Relaxed structures: MgRuO4

In MgRuO4, a fraction x of the Ru atoms was replaced by Os. Every composition used one cell of 12 atoms with 2 of these sites, and the atoms and the lattice relaxed.

MgRuO4 (P2/c), relaxed in PBEsol (Quantum ESPRESSO):
{"group": "P2/c", "cell": {"a": 4.52, "b": 5.61, "c": 5.04, "beta": 92.25}, "sites": [["Mg", "2e", 0, 0.1627, 0.75], ["O", "4g", 0.2377, 0.1274, 0.1082], ["O", "4g", 0.286, 0.3938, 0.5629], ["Ru", "2f", 0.5, 0.3408, 0.25]]}

Mg2OsRuO8 (P2), spin-polarized, relaxed in PBEsol (Quantum ESPRESSO):
{"group": "P2", "cell": {"a": 4.571, "b": 5.599, "c": 5.06, "beta": 92.47}, "sites": [["Mg", "1a", 0, 0.8425, 0], ["Mg", "1b", 0, 0.1668, 0.5], ["O", "2e", 0.2369, 0.1239, 0.8536], ["O", "2e", 0.2387, 0.8703, 0.3592], ["O", "2e", 0.2864, 0.6087, 0.8086], ["O", "2e", 0.2866, 0.3953, 0.3174], ["Os", "1d", 0.5, 0.6578, 0.5], ["Ru", "1c", 0.5, 0.3367, 0]]}

MgOsO4 (P2/c), relaxed in PBEsol (Quantum ESPRESSO):
{"group": "P2/c", "cell": {"a": 4.546, "b": 5.61, "c": 5.117, "beta": 92.51}, "sites": [["Mg", "2e", 0, 0.1588, 0.75], ["O", "4g", 0.2368, 0.1266, 0.1051], ["O", "4g", 0.2888, 0.395, 0.5621], ["Os", "2f", 0.5, 0.3404, 0.25]]}
